Relaxed structures: Ti6AlSiC4

In Ti6AlSiC4, one C atom in 16 (site 1 of 2) was replaced by B or O. All runs used one cell of 48 atoms, in which the atoms and the lattice relaxed.

B substituting for C (site 1 of 2) in Ti6AlSiC4 (P-6m2), 1 in 16, relaxed in r2SCAN:
{"group": "P3m1", "cell": {"a": 6.152, "c": 18.174}, "sites": [["Al", "1b", "1/3", "2/3", 0.9983], ["Al", "3d", 0.3369, 0.1685, 0.9993], ["B", "1a", 0, 0, 0.1844], ["C", "1a", 0, 0, 0.8147], ["C", "1c", "2/3", "1/3", 0.3281], ["C", "1c", "2/3", "1/3", 0.6728], ["C", "3d", 0, 0.5, 0.1855], ["C", "3d", 0.0001, 0.5001, 0.8144], ["C", "3d", 0.1667, 0.3333, 0.6729], ["C", "3d", 0.1669, 0.3338, 0.3277], ["Si", "1b", "1/3", "2/3", 0.5004], ["Si", "3d", 0.3326, 0.1663, 0.5003], ["Ti", "1a", 0, 0, 0.3879], ["Ti", "1a", 0, 0, 0.6125], ["Ti", "1b", "1/3", "2/3", 0.2572], ["Ti", "1b", "1/3", "2/3", 0.7431], ["Ti", "1c", "2/3", "1/3", 0.1268], ["Ti", "1c", "2/3", "1/3", 0.8733], ["Ti", "3d", 0.0001, 0.5, 0.6124], ["Ti", "3d", 0.0009, 0.5004, 0.3887], ["Ti", "3d", 0.1667, 0.3335, 0.8738], ["Ti", "3d", 0.1705, 0.341, 0.1244], ["Ti", "3d", 0.3333, 0.1666, 0.743], ["Ti", "3d", 0.3369, 0.1685, 0.2577]]}

B substituting for C (site 1 of 2) in Ti6AlSiC4 (P-6m2), 1 in 16, relaxed in PBEsol:
{"group": "P3m1", "cell": {"a": 6.108, "c": 18.06}, "sites": [["Al", "1b", "1/3", "2/3", 0.9982], ["Al", "3d", 0.3362, 0.1681, 0.9993], ["B", "1a", 0, 0, 0.1846], ["C", "1a", 0, 0, 0.8144], ["C", "1c", "2/3", "1/3", 0.3279], ["C", "1c", "2/3", "1/3", 0.6732], ["C", "3d", 0.0001, 0.5, 0.1858], ["C", "3d", 0.0001, 0.5001, 0.8142], ["C", "3d", 0.1667, 0.3333, 0.6732], ["C", "3d", 0.1668, 0.3337, 0.3273], ["Si", "1b", "1/3", "2/3", 0.5004], ["Si", "3d", 0.3329, 0.1665, 0.5002], ["Ti", "1a", 0, 0, 0.3877], ["Ti", "1a", 0, 0, 0.6127], ["Ti", "1b", "1/3", "2/3", 0.2573], ["Ti", "1b", "1/3", "2/3", 0.7431], ["Ti", "1c", "2/3", "1/3", 0.127], ["Ti", "1c", "2/3", "1/3", 0.8731], ["Ti", "3d", 0, 0.5, 0.6127], ["Ti", "3d", 0.001, 0.5005, 0.3885], ["Ti", "3d", 0.1667, 0.3335, 0.8735], ["Ti", "3d", 0.1707, 0.3415, 0.1246], ["Ti", "3d", 0.3333, 0.1666, 0.743], ["Ti", "3d", 0.3375, 0.1688, 0.2578]]}

O substituting for C (site 1 of 2) in Ti6AlSiC4 (P-6m2), 1 in 16, relaxed in r2SCAN:
{"group": "P3m1", "cell": {"a": 6.129, "c": 18.105}, "sites": [["Al", "1b", "1/3", "2/3", 0.0012], ["Al", "3d", 0.3304, 0.1652, 0.0008], ["C", "1a", 0, 0, 0.8153], ["C", "1c", "2/3", "1/3", 0.3262], ["C", "1c", "2/3", "1/3", 0.6733], ["C", "3d", 0.166, 0.3321, 0.3258], ["C", "3d", 0.1667, 0.3334, 0.6733], ["C", "3d", 0.5001, 0.0001, 0.8156], ["C", "3d", 0.5003, 0.0005, 0.1848], ["O", "1a", 0, 0, 0.1848], ["Si", "1b", "1/3", "2/3", 0.4999], ["Si", "3d", 0.3324, 0.1662, 0.4997], ["Ti", "1a", 0, 0, 0.3874], ["Ti", "1a", 0, 0, 0.6122], ["Ti", "1b", "1/3", "2/3", 0.2562], ["Ti", "1b", "1/3", "2/3", 0.7436], ["Ti", "1c", "2/3", "1/3", 0.1242], ["Ti", "1c", "2/3", "1/3", 0.8752], ["Ti", "3d", 0.0005, 0.5003, 0.3874], ["Ti", "3d", 0.1665, 0.333, 0.8749], ["Ti", "3d", 0.1675, 0.3349, 0.125], ["Ti", "3d", 0.3334, 0.1667, 0.7436], ["Ti", "3d", 0.339, 0.1695, 0.2569], ["Ti", "3d", 0.5, 0.0001, 0.6122]]}

O substituting for C (site 1 of 2) in Ti6AlSiC4 (P-6m2), 1 in 16, relaxed in PBEsol:
{"group": "P3m1", "cell": {"a": 6.086, "c": 17.988}, "sites": [["Al", "1b", "1/3", "2/3", 0.0012], ["Al", "3d", 0.3308, 0.1654, 0.0007], ["C", "1a", 0, 0, 0.8151], ["C", "1c", "2/3", "1/3", 0.3258], ["C", "1c", "2/3", "1/3", 0.6736], ["C", "3d", 0.1661, 0.3322, 0.3256], ["C", "3d", 0.1667, 0.3334, 0.6736], ["C", "3d", 0.5001, 0.0001, 0.8154], ["C", "3d", 0.5002, 0.0005, 0.1849], ["O", "1a", 0, 0, 0.1848], ["Si", "1b", "1/3", "2/3", 0.5], ["Si", "3d", 0.3327, 0.1664, 0.4998], ["Ti", "1a", 0, 0, 0.3873], ["Ti", "1a", 0, 0, 0.6124], ["Ti", "1b", "1/3", "2/3", 0.2561], ["Ti", "1b", "1/3", "2/3", 0.7437], ["Ti", "1c", "2/3", "1/3", 0.1243], ["Ti", "1c", "2/3", "1/3", 0.8751], ["Ti", "3d", 0.0004, 0.5002, 0.3872], ["Ti", "3d", 0.1665, 0.3331, 0.8749], ["Ti", "3d", 0.1672, 0.3344, 0.1253], ["Ti", "3d", 0.3333, 0.1667, 0.7437], ["Ti", "3d", 0.338, 0.169, 0.2567], ["Ti", "3d", 0.5, 0.0001, 0.6125]]}
